Relaxed structures: Cd2Sn2P3Sb

Biaxial strain was applied to Cd2Sn2P3Sb in the (010) plane. Positive strain is tensile. Indices refer to the conventional cell of the ordered crystal (C2). On the tetragonal axes of the simpler crystal in which Cd and Sn aren't told apart, (010) is of the type {100}. The atoms and the rest of the lattice relaxed, so that the only stress is the imposed one.

Cd2Sn2P3Sb (C2), relaxed in HISS:
{"group": "C2", "cell": {"a": 13.224, "b": 6.025, "c": 6.085, "beta": 116.63}, "sites": [["Cd", "4c", 0.1345, 0.0014, 0.8638], ["P", "2b", 0, 0.7645, 0.5], ["P", "4c", 0.2496, 0.774, 0.2633], ["Sb", "2a", 0, 0.2665, 0], ["Sn", "4c", 0.1292, 0.5339, 0.3921]]}

Cd2Sn2P3Sb (C2), +1.5% biaxial strain in the (010) plane, relaxed in r2SCAN:
{"group": "C2", "cell": {"a": 13.527, "b": 5.957, "c": 6.214, "beta": 116.63}, "sites": [["Cd", "4c", 0.136, 0.0013, 0.8638], ["P", "2b", 0, 0.769, 0.5], ["P", "4c", 0.2492, 0.7749, 0.2623], ["Sb", "2a", 0, 0.2606, 0], ["Sn", "4c", 0.1282, 0.5339, 0.3908]]}

Cd2Sn2P3Sb (C2), +1.5% biaxial strain in the (010) plane, relaxed in PBEsol:
{"group": "C2", "cell": {"a": 13.473, "b": 5.904, "c": 6.164, "beta": 116.58}, "sites": [["Cd", "4c", 0.1366, 0.0011, 0.8632], ["P", "2b", 0, 0.773, 0.5], ["P", "4c", 0.249, 0.7754, 0.2587], ["Sb", "2a", 0, 0.2556, 0], ["Sn", "4c", 0.128, 0.5341, 0.3904]]}

Cd2Sn2P3Sb (C2), +1.5% biaxial strain in the (010) plane, relaxed in HISS:
{"group": "C2", "cell": {"a": 13.423, "b": 5.927, "c": 6.176, "beta": 116.63}, "sites": [["Cd", "4c", 0.135, 0.0016, 0.8644], ["P", "2b", 0, 0.766, 0.5], ["P", "4c", 0.2494, 0.7741, 0.2644], ["Sb", "2a", 0, 0.2649, 0], ["Sn", "4c", 0.1287, 0.5337, 0.3917]]}

Cd2Sn2P3Sb (C2), +3% biaxial strain in the (010) plane, relaxed in r2SCAN:
{"group": "C2", "cell": {"a": 13.727, "b": 5.852, "c": 6.305, "beta": 116.63}, "sites": [["Cd", "4c", 0.1365, 0.0016, 0.8643], ["P", "2b", 0, 0.7707, 0.5], ["P", "4c", 0.2489, 0.7751, 0.2633], ["Sb", "2a", 0, 0.2584, 0], ["Sn", "4c", 0.1278, 0.5336, 0.3906]]}

Cd2Sn2P3Sb (C2), +3% biaxial strain in the (010) plane, relaxed in PBEsol:
{"group": "C2", "cell": {"a": 13.672, "b": 5.795, "c": 6.255, "beta": 116.58}, "sites": [["Cd", "4c", 0.1372, 0.0014, 0.8637], ["P", "2b", 0, 0.775, 0.5], ["P", "4c", 0.2485, 0.7756, 0.2596], ["Sb", "2a", 0, 0.2532, 0], ["Sn", "4c", 0.1275, 0.5337, 0.3903]]}

Cd2Sn2P3Sb (C2), +3% biaxial strain in the (010) plane, relaxed in HISS:
{"group": "C2", "cell": {"a": 13.621, "b": 5.827, "c": 6.267, "beta": 116.63}, "sites": [["Cd", "4c", 0.1355, 0.002, 0.8648], ["P", "2b", 0, 0.7673, 0.5], ["P", "4c", 0.2491, 0.7744, 0.2656], ["Sb", "2a", 0, 0.263, 0], ["Sn", "4c", 0.1282, 0.5334, 0.3914]]}

Cd2Sn2P3Sb (C2), +4.5% biaxial strain in the (010) plane, relaxed in r2SCAN:
{"group": "C2", "cell": {"a": 13.927, "b": 5.743, "c": 6.397, "beta": 116.63}, "sites": [["Cd", "4c", 0.137, 0.0019, 0.8646], ["P", "2b", 0, 0.7724, 0.5], ["P", "4c", 0.2486, 0.7754, 0.2643], ["Sb", "2a", 0, 0.2562, 0], ["Sn", "4c", 0.1274, 0.5333, 0.3904]]}

Cd2Sn2P3Sb (C2), +4.5% biaxial strain in the (010) plane, relaxed in PBEsol:
{"group": "C2", "cell": {"a": 13.871, "b": 5.681, "c": 6.346, "beta": 116.58}, "sites": [["Cd", "4c", 0.1377, 0.0018, 0.864], ["P", "2b", 0, 0.777, 0.5], ["P", "4c", 0.2481, 0.7761, 0.2605], ["Sb", "2a", 0, 0.2504, 0], ["Sn", "4c", 0.1271, 0.5333, 0.3901]]}

Cd2Sn2P3Sb (C2), +4.5% biaxial strain in the (010) plane, relaxed in HISS:
{"group": "C2", "cell": {"a": 13.819, "b": 5.724, "c": 6.358, "beta": 116.63}, "sites": [["Cd", "4c", 0.1359, 0.0024, 0.865], ["P", "2b", 0, 0.7687, 0.5], ["P", "4c", 0.2488, 0.7746, 0.2667], ["Sb", "2a", 0, 0.2611, 0], ["Sn", "4c", 0.1278, 0.533, 0.3911]]}

Cd2Sn2P3Sb (C2), +4.5% biaxial strain in the (010) plane, other dimensions held, relaxed in r2SCAN:
{"group": "C2", "cell": {"a": 13.927, "b": 6.061, "c": 6.397, "beta": 116.63}, "sites": [["Cd", "4c", 0.1344, 0.0024, 0.8631], ["P", "2b", 0, 0.7664, 0.5], ["P", "4c", 0.2492, 0.774, 0.264], ["Sb", "2a", 0, 0.2639, 0], ["Sn", "4c", 0.1288, 0.5334, 0.392]]}

Cd2Sn2P3Sb (C2), +4.5% biaxial strain in the (010) plane, other dimensions held, relaxed in PBEsol:
{"group": "C2", "cell": {"a": 13.871, "b": 6.01, "c": 6.346, "beta": 116.58}, "sites": [["Cd", "4c", 0.135, 0.0021, 0.863], ["P", "2b", 0, 0.7708, 0.5], ["P", "4c", 0.249, 0.7741, 0.26], ["Sb", "2a", 0, 0.2595, 0], ["Sn", "4c", 0.1286, 0.5336, 0.3919]]}

Cd2Sn2P3Sb (C2), +4.5% biaxial strain in the (010) plane, other dimensions held, relaxed in HISS:
{"group": "C2", "cell": {"a": 13.819, "b": 6.025, "c": 6.358, "beta": 116.63}, "sites": [["Cd", "4c", 0.1334, 0.0031, 0.8632], ["P", "2b", 0, 0.7629, 0.5], ["P", "4c", 0.2492, 0.7735, 0.2667], ["Sb", "2a", 0, 0.268, 0], ["Sn", "4c", 0.1291, 0.5329, 0.3924]]}
